Relaxed structures: SrMn2Al9

In SrMn2Al9, every Mn atom was replaced by V or Co. Each began in the structure of SrMn2Al9, and the atoms and the lattice relaxed within its symmetry.

SrMn2Al9 (P6/mmm), spin-polarized, relaxed in PBEsol (VASP):
{"group": "P6/mmm", "cell": {"a": 8.105, "c": 3.761}, "sites": [["Al", "3f", 0, 0.5, 0], ["Al", "6m", 0.2112, 0.4224, 0.5], ["Mn", "2c", "1/3", "2/3", 0], ["Sr", "1a", 0, 0, 0]]}

SrMn2Al9 (P6/mmm), spin-polarized, relaxed in BEEF-vdW (VASP):
{"group": "P6/mmm", "cell": {"a": 8.148, "c": 3.811}, "sites": [["Al", "3f", 0, 0.5, 0], ["Al", "6m", 0.211, 0.422, 0.5], ["Mn", "2c", "1/3", "2/3", 0], ["Sr", "1a", 0, 0, 0]]}

SrV2Al9 (P6/mmm), unstable to distortion according to a learned potential, relaxed in PBEsol (VASP):
{"group": "P6/mmm", "cell": {"a": 8.972, "c": 2.942}, "sites": [["Al", "3f", 0, 0.5, 0], ["Al", "6m", 0.1884, 0.3769, 0.5], ["Sr", "1a", 0, 0, 0], ["V", "2c", "1/3", "2/3", 0]]}

SrV2Al9 (P6/mmm), unstable to distortion according to a learned potential, relaxed in BEEF-vdW (VASP):
{"group": "P6/mmm", "cell": {"a": 9.022, "c": 2.968}, "sites": [["Al", "3f", 0, 0.5, 0], ["Al", "6m", 0.1882, 0.3763, 0.5], ["Sr", "1a", 0, 0, 0], ["V", "2c", "1/3", "2/3", 0]]}

SrCo2Al9 (P6/mmm), relaxed in r2SCAN (VASP):
{"group": "P6/mmm", "cell": {"a": 7.845, "c": 3.896}, "sites": [["Al", "3f", 0, 0.5, 0], ["Al", "6m", 0.2153, 0.4307, 0.5], ["Co", "2c", "1/3", "2/3", 0], ["Sr", "1a", 0, 0, 0]]}

SrCo2Al9 (P6/mmm), relaxed in PBEsol (VASP):
{"group": "P6/mmm", "cell": {"a": 7.853, "c": 3.872}, "sites": [["Al", "3f", 0, 0.5, 0], ["Al", "6m", 0.2142, 0.4285, 0.5], ["Co", "2c", "1/3", "2/3", 0], ["Sr", "1a", 0, 0, 0]]}

SrCo2Al9 (P6/mmm), relaxed in BEEF-vdW (VASP):
{"group": "P6/mmm", "cell": {"a": 7.906, "c": 3.903}, "sites": [["Al", "3f", 0, 0.5, 0], ["Al", "6m", 0.2137, 0.4274, 0.5], ["Co", "2c", "1/3", "2/3", 0], ["Sr", "1a", 0, 0, 0]]}
